Relaxed structures: TiNbSi

Films of TiNbSi with (10-10) faces were cut to different thicknesses. Each has the bulk's composition, and bare surfaces. Indices refer to the conventional cell of the ordered crystal (P-62m). The in-plane lattice was held at the bulk's, and all atoms relaxed.

TiNbSi (P-62m), relaxed in PBEsol:
{"group": "P-62m", "cell": {"a": 6.763, "c": 3.527}, "sites": [["Nb", "3g", 0, 0.5863, 0.5], ["Si", "1b", 0, 0, 0.5], ["Si", "2c", "1/3", "2/3", 0], ["Ti", "3f", 0, 0.2537, 0]]}

TiNbSi (P-62m), relaxed in r2SCAN+D3(BJ):
{"group": "P-62m", "cell": {"a": 6.764, "c": 3.538}, "sites": [["Nb", "3g", 0, 0.5861, 0.5], ["Si", "1b", 0, 0, 0.5], ["Si", "2c", "1/3", "2/3", 0], ["Ti", "3f", 0, 0.2532, 0]]}

The (10-10) surface of TiNbSi (P-62m), 5.9 Å film, relaxed in r2SCAN:
9
Lattice="3.5604 0 0 0 6.7993 0 0 0 17.8456" pbc="T T F"
Nb 1.78 4.842 6.752
Si 0 6.775 7.027
Ti 0 2.575 7.301
Nb 1.78 0.676 8.923
Si 1.78 3.302 8.923
Ti 0 5.032 8.923
Ti 0 2.575 10.545
Si 0 6.775 10.818
Nb 1.78 4.842 11.094

The (10-10) surface of TiNbSi (P-62m), 5.9 Å film, relaxed in PBEsol:
9
Lattice="3.5272 0 0 0 6.7631 0 0 0 17.8456" pbc="T T F"
Nb 1.764 4.807 6.774
Si 0 6.743 7.027
Ti 0 2.558 7.303
Nb 1.764 0.681 8.923
Si 1.764 3.284 8.923
Ti 0 5.016 8.923
Ti 0 2.558 10.543
Si 0 6.743 10.818
Nb 1.764 4.807 11.071

The (10-10) surface of TiNbSi (P-62m), 5.9 Å film, relaxed in r2SCAN+D3(BJ):
9
Lattice="3.5379 0 0 0 6.7636 0 0 0 17.8456" pbc="T T F"
Nb 1.769 4.811 6.744
Si 0 6.742 7.019
Ti 0 2.561 7.294
Nb 1.769 0.672 8.923
Si 1.769 3.285 8.923
Ti 0 5.014 8.923
Ti 0 2.561 10.552
Si 0 6.742 10.827
Nb 1.769 4.811 11.102

The (10-10) surface of TiNbSi (P-62m), 11.7 Å film, relaxed in r2SCAN:
18
Lattice="3.5604 0 0 0 6.7993 0 0 0 23.7027" pbc="T T F"
Nb 1.78 4.878 6.728
Si 0 0.026 7.02
Ti 0 2.587 7.217
Si 1.78 3.321 8.815
Ti 0 5.072 8.888
Nb 1.78 0.629 8.987
Ti 0 2.534 10.376
Si 0 6.776 10.877
Nb 1.78 4.772 11.316
Nb 1.78 1.372 12.386
Si 0 3.377 12.825
Ti 0 5.934 13.326
Nb 1.78 4.029 14.716
Ti 0 1.673 14.815
Si 1.78 6.721 14.888
Ti 0 5.987 16.486
Si 0 3.426 16.683
Nb 1.78 1.479 16.974

The (10-10) surface of TiNbSi (P-62m), 11.7 Å film, relaxed in PBEsol:
18
Lattice="3.5272 0 0 0 6.7631 0 0 0 23.7027" pbc="T T F"
Nb 1.764 4.859 6.762
Si 0 0.042 7.041
Ti 0 2.59 7.211
Si 1.764 3.296 8.825
Ti 0 5.053 8.899
Nb 1.764 0.622 9.017
Ti 0 2.509 10.38
Si 0 6.729 10.891
Nb 1.764 4.735 11.314
Nb 1.764 1.353 12.388
Si 0 3.348 12.811
Ti 0 5.89 13.323
Nb 1.764 4.003 14.686
Ti 0 1.671 14.803
Si 1.764 6.678 14.878
Ti 0 5.971 16.492
Si 0 3.423 16.662
Nb 1.764 1.477 16.94

The (10-10) surface of TiNbSi (P-62m), 11.7 Å film, relaxed in r2SCAN+D3(BJ):
18
Lattice="3.5379 0 0 0 6.7636 0 0 0 23.7027" pbc="T T F"
Nb 1.769 4.854 6.729
Si 0 0.033 7.026
Ti 0 2.579 7.209
Si 1.769 3.302 8.817
Ti 0 5.052 8.896
Nb 1.769 0.623 9.005
Ti 0 2.517 10.377
Si 0 6.736 10.887
Nb 1.769 4.741 11.316
Nb 1.769 1.359 12.387
Si 0 3.354 12.815
Ti 0 5.899 13.326
Nb 1.769 4.004 14.698
Ti 0 1.67 14.806
Si 1.769 6.684 14.886
Ti 0 5.961 16.493
Si 0 3.414 16.677
Nb 1.769 1.472 16.974

The (10-10) surface of TiNbSi (P-62m), 17.6 Å film, relaxed in r2SCAN:
27
Lattice="3.5604 0 0 0 6.7993 0 0 0 29.5598" pbc="T T F"
Nb 1.78 4.918 6.701
Si 0 0.067 7.007
Ti 0 2.624 7.152
Si 1.78 3.331 8.766
Ti 0 5.095 8.86
Nb 1.78 0.635 9.007
Ti 0 2.551 10.336
Si 0 6.786 10.866
Nb 1.78 4.775 11.323
Nb 1.78 1.363 12.381
Si 0 3.354 12.806
Ti 0 5.891 13.281
Ti 0 1.687 14.78
Nb 1.78 3.966 14.78
Si 1.78 6.756 14.78
Ti 0 5.891 16.278
Si 0 3.354 16.753
Nb 1.78 1.363 17.179
Nb 1.78 4.775 18.237
Si 0 6.786 18.694
Ti 0 2.551 19.224
Nb 1.78 0.635 20.553
Ti 0 5.095 20.7
Si 1.78 3.331 20.794
Ti 0 2.624 22.408
Si 0 0.067 22.553
Nb 1.78 4.918 22.858

The (10-10) surface of TiNbSi (P-62m), 17.6 Å film, relaxed in PBEsol:
27
Lattice="3.5272 0 0 0 6.7631 0 0 0 29.5598" pbc="T T F"
Nb 1.764 4.889 6.755
Si 0 0.071 7.045
Ti 0 2.619 7.176
Si 1.764 3.307 8.8
Ti 0 5.072 8.894
Nb 1.764 0.632 9.037
Ti 0 2.533 10.365
Si 0 6.748 10.887
Nb 1.764 4.749 11.339
Nb 1.764 1.355 12.391
Si 0 3.337 12.816
Ti 0 5.857 13.286
Ti 0 1.683 14.78
Nb 1.764 3.942 14.78
Si 1.764 6.72 14.78
Ti 0 5.857 16.273
Si 0 3.337 16.743
Nb 1.764 1.355 17.169
Nb 1.764 4.749 18.221
Si 0 6.748 18.672
Ti 0 2.533 19.194
Nb 1.764 0.632 20.523
Ti 0 5.072 20.665
Si 1.764 3.307 20.759
Ti 0 2.619 22.383
Si 0 0.071 22.514
Nb 1.764 4.889 22.804

The (10-10) surface of TiNbSi (P-62m), 17.6 Å film, relaxed in r2SCAN+D3(BJ):
27
Lattice="3.5379 0 0 0 6.7636 0 0 0 29.5598" pbc="T T F"
Nb 1.769 4.893 6.718
Si 0 0.073 7.029
Ti 0 2.616 7.163
Si 1.769 3.314 8.785
Ti 0 5.075 8.885
Nb 1.769 0.631 9.036
Ti 0 2.537 10.354
Si 0 6.749 10.887
Nb 1.769 4.746 11.336
Nb 1.769 1.353 12.393
Si 0 3.334 12.814
Ti 0 5.856 13.288
Ti 0 1.678 14.78
Nb 1.769 3.943 14.78
Si 1.769 6.718 14.78
Ti 0 5.856 16.272
Si 0 3.334 16.746
Nb 1.769 1.353 17.167
Nb 1.769 4.746 18.223
Si 0 6.749 18.673
Ti 0 2.537 19.206
Nb 1.769 0.631 20.524
Ti 0 5.075 20.675
Si 1.769 3.314 20.775
Ti 0 2.616 22.397
Si 0 0.073 22.53
Nb 1.769 4.893 22.842
